Tetragonal TaV4Si3 from first principles

TaV4Si3 was built from TiV4Si3 (I4/mcm) by replacing Ti by Ta.

Method
VASP relaxed the cell in r2SCAN, with PBE PAW potentials (Si, V_sv, Ta_pv), a 500 eV cutoff, Gaussian smearing of 0.1 eV. A copy was also relaxed with PBEsol (GPAW), the machine-learned potential PET-OMAD-S and revTPSS (VASP).

Computing times, on virtual CPUs of a shared Intel Xeon server
Method | k-points | One run
r2SCAN (VASP) | 7×7×7 | not given
r2SCAN (GPAW) | 7×7×7 | 8.6 min on 8 CPUs
PBEsol (GPAW) | 7×7×7 | 3.4 min on 8 CPUs
revTPSS (VASP) | 7×7×7 | not given
PET-OMAD-S | n/a | under 1 s on 1 CPU
One run is the wall time to compute the 16-atom cell from scratch, at fixed geometry with those k-points, plus any analysis of its bands, orbitals and charges, which differs between methods.

The density of states is a broadened average over interpolated bands, and can be 20% or more from the value at the Fermi level itself.

Structure
{"space_group": "I4/mcm (No. 140)", "abc_angstrom": [9.46, 9.46, 4.878], "angles": [90, 90, 90], "sites": [["Si", "8h", 0.1731, 0.3269, 0], ["Si", "4a", 0, 0, 0.25], ["Ta", "4b", 0, 0.5, 0.25], ["V", "16k", 0.2219, 0.0708, 0]]}

Stability
At 0 K, PET-OMAD-S finds no imaginary vibration at the zone centre.

Properties
Property | r2SCAN | PBEsol | PET-OMAD-S | revTPSS
Formation energy (eV/atom) | −0.518 | −0.544 | −0.555 | −0.581
Volume per atom (Å³) | 13.64 | 13.53 | 13.45 | 13.47
Bulk modulus (GPa) | n/a | n/a | 189 | n/a
Density of states within 0.4 eV of E_F (states/eV per atom) | 0.70 | 0.76 | n/a | 0.73

It has no band gap in r2SCAN, and the states at the Fermi level are mainly V d.